Relaxed structures: CaCo5

In CaCo5, one Ca atom in 6 was replaced by La, Hf or Ta. All runs used one cell of 36 atoms, in which the atoms and the lattice relaxed.

La substituting for Ca in CaCo5 (P6/mmm), 1 in 6, spin-polarized, relaxed in r2SCAN:
{"group": "P6/mmm", "cell": {"a": 8.75, "c": 7.702}, "sites": [["Ca", "1b", 0, 0, 0.5], ["Ca", "2c", "1/3", "2/3", 0], ["Ca", "2d", "1/3", "2/3", 0.5], ["Co", "6i", 0, 0.5, 0.2525], ["Co", "6j", 0, 0.3396, 0], ["Co", "6k", 0, 0.3327, 0.5], ["Co", "12o", 0.1689, 0.3379, 0.2506], ["La", "1a", 0, 0, 0]]}

La substituting for Ca in CaCo5 (P6/mmm), 1 in 6, spin-polarized, relaxed in PBEsol:
{"group": "P6/mmm", "cell": {"a": 8.449, "c": 7.792}, "sites": [["Ca", "1b", 0, 0, 0.5], ["Ca", "2c", "1/3", "2/3", 0], ["Ca", "2d", "1/3", "2/3", 0.5], ["Co", "6i", 0, 0.5, 0.2459], ["Co", "6j", 0, 0.3275, 0], ["Co", "6k", 0, 0.3383, 0.5], ["Co", "12o", 0.1685, 0.3369, 0.2536], ["La", "1a", 0, 0, 0]]}

Hf substituting for Ca in CaCo5 (P6/mmm), 1 in 6, spin-polarized, relaxed in PBEsol:
{"group": "P6/mmm", "cell": {"a": 8.383, "c": 7.778}, "sites": [["Ca", "1b", 0, 0, 0.5], ["Ca", "2c", "1/3", "2/3", 0], ["Ca", "2d", "1/3", "2/3", 0.5], ["Co", "6i", 0, 0.5, 0.2394], ["Co", "6j", 0, 0.3109, 0], ["Co", "6k", 0, 0.3413, 0.5], ["Co", "12o", 0.1653, 0.3305, 0.2536], ["Hf", "1a", 0, 0, 0]]}

Hf substituting for Ca in CaCo5 (P6/mmm), 1 in 6, spin-polarized, relaxed in r2SCAN (second run):
{"group": "P6/mmm", "cell": {"a": 8.62, "c": 7.741}, "sites": [["Ca", "1b", 0, 0, 0.5], ["Ca", "2c", "1/3", "2/3", 0], ["Ca", "2d", "1/3", "2/3", 0.5], ["Co", "6i", 0, 0.5, 0.2426], ["Co", "6j", 0, 0.311, 0], ["Co", "6k", 0, 0.3399, 0.5], ["Co", "12o", 0.1654, 0.3308, 0.2532], ["Hf", "1a", 0, 0, 0]]}

Ta substituting for Ca in CaCo5 (P6/mmm), 1 in 6, spin-polarized, relaxed in r2SCAN:
{"group": "P6/mmm", "cell": {"a": 8.575, "c": 7.766}, "sites": [["Ca", "1b", 0, 0, 0.5], ["Ca", "2c", "1/3", "2/3", 0], ["Ca", "2d", "1/3", "2/3", 0.5], ["Co", "6i", 0, 0.5, 0.24], ["Co", "6j", 0, 0.3043, 0], ["Co", "6k", 0, 0.3403, 0.5], ["Co", "12o", 0.1649, 0.3299, 0.2538], ["Ta", "1a", 0, 0, 0]]}

Ta substituting for Ca in CaCo5 (P6/mmm), 1 in 6, spin-polarized, relaxed in PBEsol:
{"group": "P6/mmm", "cell": {"a": 8.356, "c": 7.778}, "sites": [["Ca", "1b", 0, 0, 0.5], ["Ca", "2c", "1/3", "2/3", 0], ["Ca", "2d", "1/3", "2/3", 0.5], ["Co", "6i", 0, 0.5, 0.2372], ["Co", "6j", 0, 0.3055, 0], ["Co", "6k", 0, 0.3424, 0.5], ["Co", "12o", 0.1646, 0.3292, 0.2541], ["Ta", "1a", 0, 0, 0]]}
